Relaxed structures from a DFT study of P on Hf's site in HfO2 (Pca21)

They can include metastable forms and reference structures, such as a clean host or a free molecule. Learned potentials proposed many of the starting structures, and made any amorphous part.

A periodic cell (Hf31O64P, charge +1), relaxed in r2SCAN:
96
Lattice="10.4923 0 0 5.2462 -10.0601 0 5.2462 0 -10.1175" pbc="T T T"
Hf 13.297 -6.18 -10.072
Hf 10.693 -3.906 -10.098
Hf 15.92 -3.857 -10.114
Hf 13.249 -1.224 -10.109
Hf 15.921 -8.836 -10.04
P 10.778 -8.643 -10.046
Hf 18.521 -6.249 -10.047
Hf 8.128 -1.316 -9.98
O 20.157 -9.696 -9.216
O 14.667 -9.944 -8.842
O 11.956 -5.209 -8.803
O 17.19 -5.217 -8.839
O 9.348 -4.876 -8.824
O 14.554 -4.831 -8.833
O 6.844 -0.245 -8.813
O 12.069 -0.098 -8.808
O 11.182 -7.943 -8.546
O 11.316 -2.792 -8.388
O 16.478 -7.823 -8.295
O 8.602 -7.175 -8.26
O 13.865 -7.229 -8.327
O 6.039 -2.831 -8.339
O 8.714 -2.26 -8.255
O 13.919 -2.089 -8.308
Hf 5.18 -1.098 -7.709
Hf 13.018 -8.923 -7.599
Hf 12.987 -3.794 -7.555
Hf 18.201 -8.793 -7.509
Hf 10.357 -6.205 -7.54
Hf 15.567 -6.176 -7.536
Hf 7.72 -3.883 -7.537
Hf 10.424 -1.189 -7.526
O 9.129 -9.859 -6.453
O 14.348 -9.875 -6.339
O 6.449 -5.202 -6.297
O 11.699 -5.164 -6.303
O 9.093 -4.868 -6.305
O 14.313 -4.84 -6.301
O 6.484 -0.175 -6.339
O 11.731 -0.162 -6.248
O 12.353 -7.828 -5.915
O 7.149 -7.866 -5.756
O 9.764 -7.227 -5.793
O 15.009 -7.215 -5.776
O 7.176 -2.859 -5.775
O 12.401 -2.806 -5.804
O 9.812 -2.167 -5.78
O 4.556 -2.139 -5.82
Hf 10.66 -8.909 -5.076
Hf 8.053 -1.172 -5.051
Hf 13.322 -1.149 -5.058
Hf 15.894 -8.881 -5.012
Hf 8.038 -6.201 -5.016
Hf 13.267 -6.207 -5.046
Hf 5.405 -3.794 -5.04
Hf 10.668 -3.825 -4.998
O 9.266 -9.864 -3.832
O 14.52 -9.865 -3.825
O 6.647 -5.21 -3.773
O 11.918 -5.211 -3.778
O 9.289 -4.881 -3.783
O 14.538 -4.851 -3.784
O 6.641 -0.198 -3.801
O 11.897 -0.209 -3.651
O 11.174 -7.859 -3.321
O 5.94 -7.843 -3.275
O 3.336 -2.231 -3.327
O 8.618 -2.235 -3.323
O 8.524 -7.215 -3.203
O 13.821 -7.22 -3.247
O 11.197 -2.864 -3.21
O 5.96 -2.842 -3.244
Hf 5.077 -6.191 -2.562
Hf 12.872 -8.886 -2.534
Hf 10.305 -6.217 -2.516
Hf 7.706 -3.854 -2.535
Hf 12.934 -3.865 -2.516
Hf 5.003 -1.18 -2.525
Hf 10.236 -1.136 -2.45
Hf 7.594 -8.859 -2.437
O 8.678 -0.138 -1.484
O 8.787 -10.051 -1.281
O 6.445 -5.28 -1.236
O 11.676 -5.228 -1.241
O 3.824 -5.011 -1.236
O 9.067 -4.857 -1.246
O 6.195 -0.125 -1.229
O 5.932 -9.769 -1.117
O 9.698 -7.283 -0.765
O 7.164 -2.877 -0.756
O 1.899 -2.817 -0.762
O 4.533 -2.298 -0.762
O 12.394 -7.864 -0.733
O 9.791 -2.205 -0.702
O 4.604 -7.529 -0.607
O 7.044 -7.915 -0.532

A periodic cell (Hf31O64P, charge -1), relaxed in r2SCAN:
96
Lattice="10.4923 0 0 5.2462 -10.0601 0 5.2462 0 -10.1175" pbc="T T T"
Hf 15.896 -8.891 -10.112
P 10.846 -8.335 -10.07
Hf 18.516 -6.197 -10.063
Hf 13.327 -6.142 -10.075
Hf 10.674 -3.838 -10.109
Hf 15.926 -3.848 -10.086
Hf 13.307 -1.138 -10.09
O 14.519 -9.87 -8.858
O 11.838 -0.208 -8.873
O 19.621 -9.931 -8.762
O 11.922 -5.193 -8.833
O 17.166 -5.232 -8.823
O 14.551 -4.881 -8.836
O 9.292 -4.823 -8.834
O 6.717 -0.269 -8.756
O 11.205 -7.792 -8.506
O 16.453 -7.887 -8.303
O 8.574 -7.178 -8.259
O 13.824 -7.226 -8.305
O 5.946 -2.872 -8.28
O 11.208 -2.857 -8.308
O 8.601 -2.196 -8.285
O 13.848 -2.248 -8.318
Hf 12.949 -8.941 -7.599
Hf 18.202 -8.926 -7.609
Hf 15.568 -6.23 -7.551
Hf 7.685 -3.832 -7.569
Hf 12.945 -3.846 -7.551
Hf 10.313 -1.178 -7.604
Hf 5.07 -1.116 -7.638
Hf 10.288 -6.145 -7.549
O 11.712 -0.193 -6.356
O 14.323 -9.873 -6.342
O 9.089 -9.848 -6.274
O 6.433 -5.215 -6.299
O 11.67 -5.201 -6.289
O 14.3 -4.86 -6.304
O 9.057 -4.839 -6.303
O 6.436 -0.159 -6.3
O 7.158 -7.884 -5.765
O 12.373 -7.857 -5.835
O 9.785 -7.203 -5.781
O 15.019 -7.21 -5.751
O 7.162 -2.852 -5.762
O 12.405 -2.853 -5.761
O 4.538 -2.17 -5.792
O 9.797 -2.167 -5.779
Hf 15.924 -8.902 -5.064
Hf 5.407 -3.834 -5.055
Hf 13.302 -1.178 -5.055
Hf 10.655 -8.89 -5.035
Hf 8.036 -6.225 -5.032
Hf 13.274 -6.213 -5.03
Hf 10.657 -3.828 -5.005
Hf 8.055 -1.174 -5.044
O 11.909 -0.157 -3.864
O 9.279 -9.885 -3.764
O 14.539 -9.863 -3.826
O 6.662 -5.217 -3.776
O 11.921 -5.212 -3.767
O 9.29 -4.868 -3.778
O 14.544 -4.843 -3.787
O 6.664 -0.194 -3.787
O 11.203 -7.874 -3.255
O 3.332 -2.189 -3.254
O 8.598 -2.211 -3.299
O 5.952 -7.892 -3.215
O 8.568 -7.227 -3.225
O 13.841 -7.199 -3.201
O 5.952 -2.856 -3.244
O 11.199 -2.859 -3.209
Hf 7.671 -8.967 -2.521
Hf 12.953 -8.914 -2.517
Hf 5.111 -6.175 -2.546
Hf 10.315 -6.212 -2.512
Hf 12.94 -3.852 -2.49
Hf 7.706 -3.835 -2.516
Hf 5.074 -1.175 -2.503
Hf 10.329 -1.131 -2.454
O 14.178 -10.045 -1.387
O 1.422 -0.406 -1.406
O 6.478 -5.207 -1.254
O 3.837 -4.888 -1.259
O 6.4 -0.155 -1.263
O 9.105 -9.822 -1.239
O 11.689 -5.244 -1.24
O 9.083 -4.821 -1.248
O 12.454 -7.888 -0.695
O 9.759 -7.195 -0.711
O 7.155 -2.837 -0.732
O 4.525 -2.178 -0.726
O 9.81 -2.192 -0.696
O 7.087 -7.868 -0.649
O 4.698 -7.086 -0.551
O 1.959 -2.94 -0.646
Hf 2.748 -1.145 -0.002

A periodic cell (Hf31O64P, atomic moments summing to 0.7 μB), relaxed in r2SCAN:
96
Lattice="10.4923 0 0 5.2462 -10.0601 0 5.2462 0 -10.1175" pbc="T T T"
Hf 13.345 -6.121 -10.07
Hf 15.924 -3.844 -10.105
Hf 13.307 -1.135 -10.116
P 10.901 -8.275 -9.963
Hf 18.474 -6.209 -10.046
O 14.534 -9.874 -8.865
O 11.865 -0.2 -8.882
O 19.684 -9.854 -8.844
O 11.901 -5.216 -8.824
O 17.142 -5.218 -8.829
O 14.531 -4.862 -8.844
O 9.269 -4.807 -8.844
O 6.697 -0.18 -8.824
O 11.147 -7.826 -8.476
O 16.447 -7.876 -8.321
O 13.8 -7.218 -8.302
O 11.2 -2.863 -8.325
O 5.947 -2.84 -8.309
O 8.577 -2.168 -8.28
O 13.83 -2.188 -8.307
O 8.559 -7.152 -8.246
Hf 5.07 -1.092 -7.666
Hf 12.995 -8.952 -7.582
Hf 18.204 -8.909 -7.628
Hf 7.67 -3.816 -7.573
Hf 12.938 -3.831 -7.557
Hf 10.327 -1.184 -7.609
Hf 15.564 -6.229 -7.547
Hf 10.258 -6.095 -7.521
O 11.72 -0.19 -6.368
O 14.34 -9.878 -6.345
O 9.098 -9.847 -6.321
O 6.425 -5.212 -6.307
O 11.664 -5.186 -6.285
O 14.291 -4.86 -6.314
O 9.049 -4.838 -6.309
O 6.456 -0.169 -6.334
O 7.159 -7.889 -5.773
O 12.376 -7.862 -5.846
O 9.783 -7.198 -5.777
O 15.02 -7.213 -5.757
O 7.162 -2.858 -5.764
O 12.403 -2.85 -5.773
O 4.545 -2.165 -5.809
O 9.802 -2.174 -5.788
Hf 10.665 -8.891 -5.055
Hf 15.928 -8.906 -5.072
Hf 5.401 -3.828 -5.067
Hf 13.314 -1.183 -5.087
Hf 8.028 -6.237 -5.031
Hf 13.269 -6.216 -5.037
Hf 10.661 -3.82 -4.989
Hf 8.062 -1.187 -5.049
O 11.913 -0.18 -3.872
O 9.274 -9.89 -3.79
O 14.54 -9.874 -3.839
O 6.65 -5.232 -3.781
O 11.926 -5.219 -3.767
O 9.289 -4.881 -3.784
O 14.546 -4.849 -3.797
O 6.66 -0.203 -3.808
O 11.201 -7.882 -3.27
O 3.334 -2.199 -3.272
O 8.599 -2.229 -3.304
O 5.961 -7.913 -3.211
O 8.555 -7.232 -3.211
O 13.85 -7.213 -3.215
O 5.954 -2.871 -3.246
O 11.211 -2.868 -3.199
Hf 7.682 -8.992 -2.556
Hf 5.11 -6.187 -2.583
Hf 12.955 -8.92 -2.534
Hf 10.31 -6.228 -2.518
Hf 12.951 -3.866 -2.493
Hf 7.705 -3.845 -2.522
Hf 5.074 -1.19 -2.52
Hf 10.322 -1.133 -2.467
O 14.201 -10.024 -1.391
O 1.391 -0.375 -1.392
O 9.098 -9.842 -1.256
O 3.843 -4.978 -1.257
O 9.089 -4.821 -1.254
O 6.406 -0.172 -1.278
O 6.473 -5.273 -1.246
O 11.683 -5.252 -1.241
O 12.437 -7.888 -0.713
O 9.725 -7.214 -0.712
O 1.962 -2.941 -0.661
O 7.158 -2.862 -0.733
O 4.517 -2.208 -0.747
O 9.807 -2.187 -0.703
O 7.043 -7.946 -0.554
O 4.67 -7.279 -0.53
Hf 10.657 -8.899 -0.006
Hf 5.431 -3.853 -0.001
Hf 2.752 -1.149 -0.01

A periodic cell (Hf31O64P, charge +1), relaxed in r2SCAN:
96
Lattice="10.4923 0 0 5.2462 -10.0601 0 5.2462 0 -10.1175" pbc="T T T"
Hf 18.51 -6.219 -10.061
Hf 13.388 -6.072 -10.088
Hf 10.694 -3.879 -10.11
Hf 15.933 -3.836 -10.097
Hf 15.873 -8.822 -10.045
Hf 8.087 -1.293 -9.964
Hf 13.277 -1.204 -10.008
O 9.332 -4.885 -8.853
O 19.7 -9.951 -8.81
O 14.59 -9.935 -8.845
O 11.196 -8.021 -8.825
O 11.939 -5.27 -8.817
O 17.193 -5.24 -8.845
O 14.58 -4.884 -8.838
O 11.886 -0.2 -8.828
O 6.783 -0.355 -8.743
O 13.866 -7.296 -8.409
O 16.509 -7.87 -8.302
O 8.636 -7.225 -8.314
O 6.006 -2.881 -8.31
O 11.265 -2.867 -8.339
O 8.697 -2.278 -8.266
O 13.892 -2.282 -8.291
Hf 12.994 -8.992 -7.621
Hf 18.263 -8.937 -7.609
Hf 10.314 -6.194 -7.556
Hf 7.696 -3.883 -7.551
Hf 10.39 -1.208 -7.55
Hf 5.088 -1.141 -7.638
Hf 15.571 -6.245 -7.546
Hf 12.946 -3.871 -7.526
O 9.1 -9.884 -6.289
O 14.329 -9.898 -6.347
O 6.436 -5.228 -6.317
O 11.66 -5.193 -6.29
O 9.086 -4.893 -6.344
O 14.298 -4.901 -6.312
O 6.459 -0.174 -6.309
O 11.73 -0.208 -6.267
O 12.315 -7.817 -6.011
O 7.164 -7.905 -5.777
O 14.989 -7.255 -5.795
O 9.759 -7.246 -5.845
O 7.173 -2.872 -5.771
O 12.4 -2.85 -5.771
O 4.529 -2.174 -5.783
O 9.794 -2.176 -5.768
Hf 10.653 -8.909 -5.072
Hf 8.029 -6.23 -5.066
Hf 13.242 -6.241 -5.056
Hf 5.403 -3.827 -5.06
Hf 15.915 -8.894 -5.041
Hf 10.655 -3.822 -4.997
Hf 8.038 -1.171 -5.049
Hf 13.292 -1.189 -5.03
O 14.516 -9.855 -3.817
O 9.263 -9.849 -3.769
O 6.649 -5.21 -3.802
O 11.915 -5.204 -3.781
O 9.272 -4.863 -3.803
O 14.52 -4.833 -3.813
O 6.638 -0.197 -3.792
O 11.885 -0.222 -3.653
O 11.216 -7.824 -3.361
O 5.984 -7.838 -3.312
O 8.598 -7.21 -3.288
O 13.833 -7.217 -3.267
O 5.952 -2.844 -3.253
O 3.324 -2.208 -3.277
O 8.612 -2.205 -3.296
O 11.177 -2.854 -3.198
Hf 7.71 -8.866 -2.595
Hf 5.084 -6.158 -2.624
Hf 10.341 -6.181 -2.55
Hf 12.875 -8.892 -2.513
Hf 12.931 -3.86 -2.518
Hf 7.683 -3.84 -2.538
Hf 5.01 -1.191 -2.498
Hf 10.198 -1.135 -2.442
O 8.69 -0.114 -1.421
O 8.743 -10 -1.255
O 6.46 -5.23 -1.268
O 3.834 -4.974 -1.264
O 9.108 -4.788 -1.268
O 6.159 -0.039 -1.278
O 11.696 -5.211 -1.245
O 5.932 -9.655 -1.014
O 7.172 -7.726 -0.796
O 4.676 -7.405 -0.767
O 9.746 -7.224 -0.8
O 1.9 -2.813 -0.756
O 12.424 -7.864 -0.714
O 7.167 -2.861 -0.744
O 4.541 -2.253 -0.731
O 9.831 -2.158 -0.666
P 5.814 -8.307 -0.239

A periodic cell (Hf31O64P, charge +1), relaxed in r2SCAN:
96
Lattice="10.4923 0 0 5.2462 -10.0601 0 5.2462 0 -10.1175" pbc="T T T"
Hf 13.288 -6.174 -10.039
Hf 18.446 -6.219 -10.047
P 10.697 -8.33 -9.722
O 9.849 -9.568 -9.298
O 14.484 -4.839 -8.851
O 12.111 -0.054 -8.896
O 14.649 -9.926 -8.849
O 11.891 -5.183 -8.797
O 17.119 -5.229 -8.818
O 9.268 -4.816 -8.832
O 6.874 -0.284 -8.703
O 11.275 -2.788 -8.409
O 13.894 -2.036 -8.352
O 11.143 -7.795 -8.314
O 16.405 -7.833 -8.306
O 13.792 -7.208 -8.288
O 5.954 -2.866 -8.307
O 8.64 -2.23 -8.285
O 8.546 -7.14 -8.221
Hf 5.197 -1.105 -7.677
Hf 7.676 -3.837 -7.572
Hf 12.963 -3.761 -7.585
Hf 10.342 -1.219 -7.565
Hf 13.03 -8.935 -7.543
Hf 18.106 -8.763 -7.51
Hf 15.535 -6.181 -7.536
Hf 10.265 -6.06 -7.478
O 9.106 -9.836 -6.515
O 11.684 -0.147 -6.355
O 14.332 -9.89 -6.322
O 6.42 -5.211 -6.285
O 11.68 -5.146 -6.28
O 9.046 -4.821 -6.281
O 14.285 -4.821 -6.314
O 6.455 -0.158 -6.293
O 12.378 -7.856 -5.805
O 15.005 -7.204 -5.756
O 7.142 -2.852 -5.783
O 12.382 -2.796 -5.828
O 9.793 -2.178 -5.781
O 4.555 -2.141 -5.848
O 7.114 -7.875 -5.717
O 9.755 -7.185 -5.745
Hf 10.661 -8.868 -5.06
Hf 5.385 -3.814 -5.059
Hf 13.316 -1.147 -5.145
Hf 15.867 -8.906 -5.027
Hf 8.02 -6.216 -4.994
Hf 13.263 -6.196 -5.027
Hf 10.659 -3.823 -4.969
Hf 8.038 -1.199 -5.033
O 9.239 -9.882 -3.858
O 11.892 -0.195 -3.875
O 14.509 -9.896 -3.831
O 6.628 -5.248 -3.757
O 11.922 -5.218 -3.759
O 9.281 -4.905 -3.769
O 14.541 -4.862 -3.788
O 6.632 -0.217 -3.792
O 11.163 -7.901 -3.262
O 5.955 -2.876 -3.255
O 8.597 -2.272 -3.321
O 3.326 -2.215 -3.339
O 5.921 -7.949 -3.156
O 8.501 -7.25 -3.173
O 13.835 -7.228 -3.215
O 11.211 -2.887 -3.199
Hf 5.083 -6.211 -2.565
Hf 5.042 -1.196 -2.558
Hf 7.627 -9.037 -2.524
Hf 12.921 -8.922 -2.54
Hf 10.272 -6.261 -2.49
Hf 7.703 -3.881 -2.532
Hf 12.953 -3.862 -2.491
Hf 10.316 -1.165 -2.475
O 1.383 -0.467 -1.381
O 8.888 -0.03 -1.439
O 9.086 -9.864 -1.267
O 6.368 -0.222 -1.261
O 6.444 -5.341 -1.21
O 11.654 -5.276 -1.236
O 3.827 -5.017 -1.25
O 9.047 -4.871 -1.238
O 7.141 -2.901 -0.764
O 4.502 -2.262 -0.806
O 12.396 -7.881 -0.741
O 9.651 -7.264 -0.695
O 9.782 -2.231 -0.732
O 1.965 -2.981 -0.643
O 6.829 -8.179 -0.373
O 4.581 -7.348 -0.421
Hf 8.01 -1.225 -0.079
Hf 10.676 -8.909 0.001
Hf 5.401 -3.89 -0.005
Hf 10.669 -3.872 -0.004
Hf 2.792 -1.191 -0.011

A periodic cell (Hf63O128P, charge +1), relaxed in r2SCAN:
192
Lattice="0 10.0601 10.1175 0 10.0601 -10.1175 -10.4923 10.0601 0" pbc="T T T"
O -3.798 14.896 -8.855
O -6.428 15.239 -8.856
O -1.312 10.178 -8.82
O -8.943 19.765 -8.72
O -1.858 12.907 -8.314
O -7.056 17.85 -8.276
Hf -0.168 8.926 -7.645
Hf -2.757 11.185 -7.632
Hf -5.407 13.893 -7.574
Hf -8.049 16.224 -7.57
O -1.402 10.255 -6.306
O -4.036 14.906 -6.325
O -6.654 15.269 -6.32
O -9.293 19.959 -6.3
O -8.678 22.377 -5.999
O -0.706 7.896 -5.783
O -3.33 12.224 -5.79
O -5.953 12.905 -5.789
O -0.725 12.893 -5.828
O -8.566 17.259 -5.779
O -3.326 17.271 -5.791
O -5.937 17.956 -5.747
Hf -2.447 8.879 -5.059
Hf -5.046 11.226 -5.069
Hf -7.69 13.92 -5.066
Hf -2.464 13.887 -5.059
Hf -10.327 16.297 -5.078
Hf -10.345 21.278 -5.06
Hf -5.07 16.268 -5.046
Hf -7.708 18.94 -5.044
O -1.203 5.243 -3.801
O -3.84 9.865 -3.787
O -1.217 10.244 -3.783
O -6.458 10.276 -3.773
O -9.078 14.914 -3.802
O -3.831 14.905 -3.799
O -6.455 15.281 -3.794
O -1.216 15.255 -3.804
O -9.084 19.942 -3.788
O -3.834 19.926 -3.794
O -6.46 20.314 -3.793
O -9.083 24.972 -3.791
O -1.928 7.874 -3.25
O -4.531 12.247 -3.268
O -7.139 12.929 -3.278
O -1.915 12.898 -3.259
O -9.79 17.269 -3.255
O -1.876 17.917 -3.298
O -9.779 22.324 -3.309
O -7.184 22.963 -3.295
O -4.536 17.266 -3.245
O -7.18 17.952 -3.247
Hf -0.141 3.907 -2.614
Hf -7.994 11.268 -2.591
Hf -2.794 6.193 -2.506
Hf -5.447 8.869 -2.505
Hf -0.194 8.881 -2.524
Hf -2.815 11.23 -2.519
Hf -5.393 13.929 -2.542
Hf -0.174 13.919 -2.526
Hf -8.047 16.282 -2.534
Hf -2.796 16.264 -2.53
Hf -5.435 18.954 -2.515
Hf -8.06 21.299 -2.519
O -1.73 20.051 -1.421
O -1.413 5.075 -1.255
O -4.127 9.907 -1.251
O -1.468 10.215 -1.257
O -9.282 14.911 -1.264
O -4.029 14.898 -1.265
O -6.619 15.327 -1.271
O -1.42 15.281 -1.267
O -9.348 19.942 -1.252
O -4.202 20.023 -1.275
O -6.756 20.291 -1.258
O -9.293 24.992 -1.257
O -6.873 10.178 -1.242
O -9.749 10.463 -0.987
O -0.547 2.645 -0.77
O -8.55 12.42 -0.801
O -5.982 12.903 -0.763
O -5.975 22.97 -0.767
O -8.615 27.425 -0.774
O -3.314 7.184 -0.717
O -0.726 7.839 -0.744
O -5.92 7.867 -0.705
O -3.343 12.241 -0.714
O -0.722 12.903 -0.742
O -8.579 17.255 -0.717
O -3.336 17.276 -0.75
O -0.694 17.942 -0.685
O -5.967 17.957 -0.702
O -8.606 22.313 -0.735
O -3.301 22.304 -0.717
P -9.893 11.821 -0.242
Hf -5.071 6.181 0.007
Hf -2.46 8.87 0.02
Hf -5.073 11.274 0.04
Hf -2.448 13.922 0.004
Hf -7.596 14.068 0.045
Hf -10.316 16.265 0.007
Hf -5.033 16.305 0.001
Hf -7.721 18.944 0.016
Hf -10.336 21.302 0.018
Hf -5.133 21.304 0.018
Hf -7.698 23.974 -0.002
Hf -10.332 26.326 0.025
Hf -2.488 3.831 0.059
Hf -7.639 8.794 0.148
Hf -2.474 18.953 0.071
O -1.18 5.204 1.27
O -3.794 9.876 1.277
O -6.375 10.201 1.287
O -1.195 10.233 1.265
O -9.779 12.096 1.285
O -9.068 14.872 1.296
O -3.825 14.899 1.27
O -1.195 15.246 1.261
O -6.434 15.296 1.279
O -9.082 19.931 1.294
O -3.897 19.919 1.26
O -6.479 20.308 1.278
O -9.064 24.943 1.264
O -7.154 12.868 1.735
O -4.493 7.194 1.802
O -1.89 7.875 1.799
O -4.527 12.24 1.81
O -1.904 12.899 1.799
O -9.778 17.265 1.796
O -4.527 17.273 1.809
O -7.169 17.944 1.823
O -1.877 17.863 1.818
O -9.781 22.287 1.821
O -4.497 22.314 1.783
O -7.144 22.946 1.791
O -9.754 27.3 1.81
Hf -2.78 6.212 2.543
Hf -0.162 8.891 2.542
Hf -7.99 11.148 2.512
Hf -2.776 11.234 2.539
Hf -0.172 13.905 2.537
Hf -5.429 18.947 2.535
Hf -8.037 21.292 2.549
Hf -0.19 3.882 2.563
Hf -5.354 8.853 2.569
Hf -5.425 13.908 2.555
Hf -2.797 16.248 2.552
Hf -8.059 16.29 2.576
O -1.408 5.176 3.769
O -4.025 9.881 3.806
O -6.669 10.228 3.79
O -1.407 10.247 3.785
O -9.324 14.948 3.812
O -4.068 14.891 3.813
O -6.693 15.252 3.793
O -1.425 15.257 3.799
O -4.019 19.915 3.784
O -6.652 20.303 3.812
O -9.288 24.957 3.796
O -9.282 19.925 3.861
O -0.72 7.874 4.306
O -3.337 12.242 4.333
O -6 12.881 4.312
O -0.712 12.906 4.343
O -8.564 22.291 4.343
O -8.583 17.283 4.356
O -3.336 17.253 4.353
O -5.966 17.943 4.351
Hf -7.736 13.906 5.045
Hf -2.439 8.899 5.064
Hf -5.077 11.235 5.072
Hf -2.464 13.908 5.08
Hf -10.339 16.298 5.108
Hf -5.08 16.272 5.083
Hf -7.697 18.948 5.093
Hf -10.326 21.308 5.081
O -1.2 10.264 6.303
O -3.827 14.916 6.335
O -6.468 15.271 6.312
O -9.075 19.909 6.481
O -4.553 12.268 6.827
O -9.737 22.346 6.818
O -1.885 12.926 6.878
O -9.809 17.283 6.885
O -4.542 17.261 6.894
O -7.148 17.931 6.852
Hf -2.833 11.238 7.593
Hf -5.442 13.928 7.577
Hf -8.072 16.281 7.584
Hf -0.278 8.917 7.677
O -4.062 14.893 8.86
O -6.687 15.294 8.852

A periodic cell (Hf63O128P, charge -1), relaxed in r2SCAN:
192
Lattice="0 10.0601 10.1175 0 10.0601 -10.1175 -10.4923 10.0601 0" pbc="T T T"
O -3.824 14.912 -8.852
O -6.441 15.263 -8.857
O -1.367 10.186 -8.767
O -9.004 19.845 -8.757
O -1.921 12.953 -8.267
O -7.122 17.91 -8.286
Hf -0.175 8.939 -7.644
Hf -2.78 11.203 -7.614
Hf -5.419 13.911 -7.577
Hf -8.045 16.269 -7.584
O -1.404 10.275 -6.283
O -4.045 14.908 -6.324
O -6.666 15.273 -6.318
O -9.302 19.962 -6.304
O -8.62 22.336 -5.861
O -0.704 7.9 -5.779
O -3.332 12.232 -5.759
O -5.951 12.914 -5.769
O -0.706 12.927 -5.799
O -8.568 17.264 -5.764
O -3.339 17.273 -5.784
O -5.95 17.956 -5.76
Hf -2.436 8.883 -5.058
Hf -5.057 11.234 -5.058
Hf -2.459 13.91 -5.053
Hf -10.325 16.287 -5.072
Hf -7.706 18.95 -5.054
Hf -10.332 21.3 -5.052
Hf -7.693 13.906 -5.042
Hf -5.076 16.267 -5.049
O -1.195 5.228 -3.794
O -3.827 9.876 -3.799
O -6.455 10.244 -3.792
O -1.204 10.244 -3.778
O -9.081 14.902 -3.79
O -3.83 14.906 -3.794
O -6.457 15.278 -3.788
O -1.2 15.259 -3.793
O -9.076 19.943 -3.792
O -3.831 19.919 -3.796
O -6.454 20.314 -3.8
O -9.068 24.977 -3.786
O -1.915 12.906 -3.257
O -9.785 17.266 -3.25
O -1.896 17.9 -3.309
O -9.782 22.308 -3.26
O -7.17 22.974 -3.265
O -1.916 7.883 -3.244
O -4.542 12.231 -3.24
O -7.169 12.913 -3.223
O -4.55 17.263 -3.242
O -7.172 17.959 -3.246
Hf -0.135 3.889 -2.556
Hf -2.792 6.202 -2.513
Hf -5.414 8.889 -2.521
Hf -0.174 8.885 -2.525
Hf -8.054 11.161 -2.532
Hf -2.794 11.231 -2.526
Hf -5.426 13.91 -2.522
Hf -0.172 13.922 -2.52
Hf -8.037 16.276 -2.531
Hf -2.792 16.273 -2.523
Hf -5.422 18.953 -2.523
Hf -8.046 21.301 -2.524
O -1.579 20.127 -1.392
O -1.413 5.19 -1.262
O -4.019 9.863 -1.266
O -1.416 10.245 -1.264
O -6.597 10.313 -1.251
O -9.253 14.923 -1.271
O -4.04 14.894 -1.259
O -6.642 15.312 -1.262
O -1.423 15.27 -1.265
O -9.301 19.939 -1.27
O -4.118 19.981 -1.269
O -6.696 20.306 -1.27
O -9.29 24.945 -1.259
O -3.325 7.198 -0.715
O -5.95 7.894 -0.737
O -0.712 7.88 -0.723
O -3.337 12.236 -0.722
O -8.655 12.265 -0.654
O -5.978 12.936 -0.704
O -0.717 12.908 -0.726
O -8.582 17.276 -0.728
O -3.336 17.274 -0.735
O -0.684 17.925 -0.696
O -5.96 17.956 -0.71
O -8.579 22.296 -0.717
O -3.274 22.297 -0.699
O -5.953 22.975 -0.737
O -8.533 27.248 -0.648
O -0.531 2.996 -0.549
Hf -2.467 3.864 0.046
Hf -5.087 6.213 0
Hf -7.726 8.911 -0.005
Hf -2.455 8.89 0.001
Hf -5.07 11.235 -0.003
P -10.132 11.802 0.033
Hf -2.451 13.918 0.009
Hf -7.65 13.993 0.033
Hf -10.313 16.27 0.002
Hf -5.048 16.285 0
Hf -7.706 18.954 -0.002
Hf -2.438 18.977 0.031
Hf -10.326 21.298 0.001
Hf -5.092 21.301 0.009
Hf -7.697 23.982 0.003
Hf -10.311 26.322 0.032
O -9.086 19.938 1.248
O -1.208 5.255 1.282
O -3.832 9.877 1.258
O -6.438 10.244 1.267
O -1.213 10.251 1.254
O -9.07 14.94 1.271
O -3.83 14.899 1.269
O -1.198 15.24 1.269
O -6.451 15.288 1.268
O -3.907 19.912 1.254
O -6.48 20.322 1.257
O -9.068 24.939 1.28
O -9.778 12.335 1.589
O -4.53 7.207 1.802
O -1.924 7.899 1.808
O -4.542 12.237 1.821
O -7.165 12.913 1.797
O -1.918 12.904 1.818
O -9.786 17.284 1.797
O -4.545 17.255 1.821
O -1.891 17.869 1.803
O -7.17 17.958 1.811
O -9.791 22.289 1.812
O -4.53 22.304 1.8
O -7.157 22.972 1.807
O -9.789 27.301 1.838
Hf -2.803 6.224 2.541
Hf -5.423 8.875 2.534
Hf -0.176 8.899 2.519
Hf -8.03 11.187 2.512
Hf -2.802 11.231 2.535
Hf -5.425 13.91 2.543
Hf -0.168 13.91 2.547
Hf -2.793 16.254 2.542
Hf -5.42 18.953 2.518
Hf -8.046 21.294 2.525
Hf -0.202 3.915 2.557
Hf -8.05 16.29 2.552
O -1.428 5.228 3.801
O -4.046 9.883 3.791
O -6.678 10.245 3.785
O -1.411 10.252 3.78
O -9.31 14.941 3.806
O -4.053 14.889 3.813
O -6.679 15.273 3.794
O -1.424 15.269 3.803
O -9.283 19.939 3.761
O -4.024 19.926 3.784
O -6.651 20.313 3.788
O -9.293 24.965 3.806
O -0.703 7.89 4.312
O -5.967 12.908 4.34
O -8.58 17.281 4.345
O -5.947 17.942 4.331
O -8.574 22.303 4.329
O -3.322 12.233 4.354
O -0.705 12.924 4.364
O -3.324 17.257 4.35
Hf -2.433 8.885 5.069
Hf -5.071 11.237 5.067
Hf -7.713 13.919 5.058
Hf -2.445 13.911 5.086
Hf -10.329 16.298 5.104
Hf -5.072 16.269 5.07
Hf -7.685 18.952 5.054
Hf -10.317 21.286 5.054
O -9.069 19.975 6.246
O -1.198 10.256 6.294
O -3.819 14.908 6.335
O -6.446 15.274 6.319
O -4.543 12.244 6.857
O -1.89 12.93 6.927
O -9.783 17.276 6.893
O -4.534 17.265 6.876
O -7.153 17.944 6.853
O -9.779 22.296 6.896
Hf -2.793 11.213 7.593
Hf -5.419 13.92 7.586
Hf -8.048 16.284 7.614
Hf -0.17 8.929 7.674
O -9.048 19.715 8.701
O -6.658 15.271 8.847
O -4.047 14.905 8.86
